Computed properties of Ta4WC2N3 (P3m1)

The starting structure is that of TaN (P-6m2), with 2/5 of the N replaced by C and 1/5 of the Ta replaced by W in one ordered arrangement.

Method
We optimised the atoms and lattice with plane-wave r2SCAN in our DFT code, keeping the symmetry. For comparison we relaxed it with PBEsol (our DFT code).

Computing times, on virtual CPUs of a shared AMD EPYC server
Method | k-points | One run
r2SCAN (our DFT code) | 12×12×2 | 47 s on 1 CPU
PBEsol (our DFT code) | 12×12×2 | 24 s on 1 CPU
rSCAN (VASP) | 12×12×2 | not given
mBEEF (VASP) | 12×12×2 | not given
HSE06 (our DFT code) | 11×11×2 | 65 s on 4 CPUs
One run is the wall time to compute the 10-atom cell from scratch, at fixed geometry with those k-points, plus any analysis of its bands, orbitals and charges, which differs between methods.

The formation energy's elemental references include diamond-cubic C. The resistivity is only the part that phonons cause in a perfect, ordered crystal, by the Boltzmann equation with harmonic phonons and no thermal expansion. In tests, half of 74 compounds measured 1.1 to 2 times r2SCAN's value, or 1.2 to 2.1 times PBEsol's, in part from their defects. A quarter measured more, carbides often several times as much, and a few about a third less than was computed. Spin-orbit coupling is left out, and can matter with Ta or W: in tests with Ta, W, Re, Ir and Pt, leaving it out put the resistivity 4 to 36% low. The mean over directions is the inverse of the mean conductivity, and is near a polycrystal's value.

Structure
The crystal is trigonal (P3m1). Its primitive cell in extended XYZ format, in Å:
10
Lattice="2.9526 0 0 -1.4763 2.557 0 0 0 14.3673" pbc="T T T"
C 1.476 0.852 2.866
C 1.476 0.852 8.715
N 1.476 0.852 14.312
N 1.476 0.852 5.765
N 1.476 0.852 11.456
Ta 0 0 1.451
Ta 0 0 4.289
Ta 0 0 7.198
Ta 0 0 12.918
W 0 0 10.051

Stability
At 0 K, r2SCAN finds no imaginary vibration in a supercell of 500 atoms.

Properties
Formation energy (eV/atom): r2SCAN gives −0.882, PBEsol gives −0.879
Volume per atom (Å³): r2SCAN gives 10.85, PBEsol gives 10.70
Resistivity from phonons at 300 K (mean over directions), in μΩ cm: r2SCAN gives 26.3, PBEsol gives 23.4
Bulk modulus (GPa): PBEsol gives 355

It has no band gap in r2SCAN, and the states at the Fermi level are mainly Ta d. It has none in HSE06 either. The machine-learned potential SevenNet-0 disagrees on the formation energy, giving −0.534 eV/atom.